LiHg2GaTe4 (I-4)

LiHg2GaTe4 was derived from CuHg2GaTe4 (I-4) by replacing Cu by Li.

How was it computed?
The geometry is from PBEsol (VASP, 520 eV cutoff) under symmetry constraints. Values from the hybrid HSE06 (VASP), the machine-learned potential MACE-MPA-0 and r2SCAN (GPAW) follow a separate relaxation.

Computing times, on virtual CPUs of a shared Intel Xeon server
Method | k-points | One run
PBEsol (VASP) | 6×6×6 | not given
r2SCAN (GPAW) | 6×6×6 | 16 min on 8 CPUs
TASK (VASP) | 6×6×6 | not given
r2SCANh (VASP) | 3×3×3 | not given
HSE06 (VASP) | 3×3×3 | not given
MACE-MPA-0 | n/a | under 1 s on 1 CPU
One run is the wall time to compute the 8-atom cell from scratch, at fixed geometry with those k-points, plus any analysis of its bands, orbitals and charges, which differs between methods. Semilocal runs correct the energies, forces and stresses of HSE06 (VASP) for a coarse k-mesh, and a single run's time leaves them out.

Spin-orbit coupling is left out of the properties listed below, though the crystal holds Hg and Te. The HSE06 k-mesh is coarse, which can put its gap about 0.1 eV off.

Where are the atoms?
data_LiHg2GaTe4
_symmetry_space_group_name_H-M 'I-4'
_symmetry_Int_Tables_number 82
_cell_length_a 6.302
_cell_length_b 6.302
_cell_length_c 12.732
_cell_angle_alpha 90
_cell_angle_beta 90
_cell_angle_gamma 90
loop_
_atom_site_label
_atom_site_fract_x
_atom_site_fract_y
_atom_site_fract_z
Li1 0 0 0
Ga1 0 0.5 0.25
Te1 0.2275 0.2549 0.1262
Hg1 0 0 0.5
Hg2 0.5 0 0.25

Li has 4 Te at 2.69 Å; Ga has 4 Te at 2.63 Å; Hg has 4 Te at 2.81 to 2.83 Å.

What is known of its stability?
At 0 K, PBEsol finds no imaginary vibration at the zone centre.

What does the calculation predict?
Property | PBEsol | HSE06 | MACE-MPA-0 | r2SCAN
Band gap (eV) | 0.49 | 1.21 | n/a | 0.89
Formation energy (eV/atom) | −0.357 | −0.510 | −0.413 | n/a
Volume per atom (Å³) | 31.60 | 32.32 | 33.80 | 32.45
Bulk modulus (GPa) | 35 | n/a | 26 | 34
Shear modulus (GPa) | 13 | n/a | 12 | 14
Debye temperature from elasticity (K) | 151 | n/a | 143 | 157
Highest TO phonon at Γ (cm⁻¹) | 345 | n/a | 291 | 333

In PBEsol the gap is direct; the valence edge is mainly Te p; the conduction edge is mainly Te s, Hg s and Te p.